Relaxed structures: In5Bi3

A uniaxial stress strained In5Bi3 along [110]. Positive strain is tensile. The atoms and the rest of the lattice relaxed, so that the only stress is the imposed one.

In5Bi3 (I4/mcm), unstable to distortion according to a learned potential, relaxed in PBE (GPAW) (doubtful):
{"group": "I4/mcm", "cell": {"a": 8.426, "c": 13.333}, "sites": [["Bi", "4a", 0, 0, 0.25], ["Bi", "8h", 0.1492, 0.3508, 0.5], ["In", "4c", 0, 0, 0], ["In", "16l", 0.1469, 0.3531, 0.1662]]}

In5Bi3 (I4/mcm), -1.5% uniaxial strain along [110], relaxed in PBE (GPAW):
{"group": "Fmmm", "cell": {"a": 11.736, "b": 11.971, "c": 13.456}, "sites": [["Bi", "8f", 0.25, 0.25, 0.25], ["Bi", "8g", 0.1491, 0, 0], ["Bi", "8h", 0, 0.1469, 0.5], ["In", "8e", 0.25, 0.25, 0], ["In", "16m", 0, 0.1476, 0.1652], ["In", "16n", 0.147, 0, 0.3324]]}

In5Bi3 (I4/mcm), -0.75% uniaxial strain along [110], relaxed in PBE (GPAW):
{"group": "Fmmm", "cell": {"a": 11.826, "b": 11.935, "c": 13.396}, "sites": [["Bi", "8f", 0.25, 0.25, 0.25], ["Bi", "8g", 0.1492, 0, 0], ["Bi", "8h", 0, 0.1482, 0.5], ["In", "8e", 0.25, 0.25, 0], ["In", "16m", 0, 0.1472, 0.1658], ["In", "16n", 0.1469, 0, 0.3331]]}

In5Bi3 (I4/mcm), +0.75% uniaxial strain along [110], relaxed in PBE (GPAW):
{"group": "Fmmm", "cell": {"a": 11.903, "b": 12.005, "c": 13.266}, "sites": [["Bi", "8f", 0.25, 0.25, 0.25], ["Bi", "8g", 0.1502, 0, 0.5], ["Bi", "8h", 0, 0.1493, 0], ["In", "8e", 0.25, 0.25, 0], ["In", "16m", 0, 0.1468, 0.3345], ["In", "16n", 0.1466, 0, 0.1665]]}

In5Bi3 (I4/mcm), +1.5% uniaxial strain along [110], relaxed in PBE (GPAW) (doubtful):
{"group": "Fmmm", "cell": {"a": 11.868, "b": 12.094, "c": 13.21}, "sites": [["Bi", "8f", 0.25, 0.25, 0.25], ["Bi", "8g", 0.1508, 0, 0.5], ["Bi", "8h", 0, 0.1491, 0], ["In", "8e", 0.25, 0.25, 0], ["In", "16m", 0, 0.1469, 0.3352], ["In", "16n", 0.1463, 0, 0.167]]}

In5Bi3 (I4/mcm), +1.5% uniaxial strain along [110], relaxed in r2SCAN (VASP):
{"group": "Fmmm", "cell": {"a": 11.808, "b": 12.064, "c": 12.995}, "sites": [["Bi", "8f", 0.25, 0.25, 0.25], ["Bi", "8g", 0.1569, 0, 0.5], ["Bi", "8h", 0, 0.1563, 0], ["In", "8e", 0.25, 0.25, 0], ["In", "16m", 0, 0.1446, 0.3364], ["In", "16n", 0.1432, 0, 0.1661]]}

In5Bi3 (I4/mcm), +1.5% uniaxial strain along [110], other dimensions held, relaxed in PBE (GPAW):
{"group": "Fmmm", "cell": {"a": 11.915, "b": 12.094, "c": 13.334}, "sites": [["Bi", "8f", 0.25, 0.25, 0.25], ["Bi", "8g", 0.1495, 0, 0.5], ["Bi", "8h", 0, 0.1483, 0], ["In", "8e", 0.25, 0.25, 0], ["In", "16m", 0, 0.1472, 0.335], ["In", "16n", 0.1467, 0, 0.1668]]}
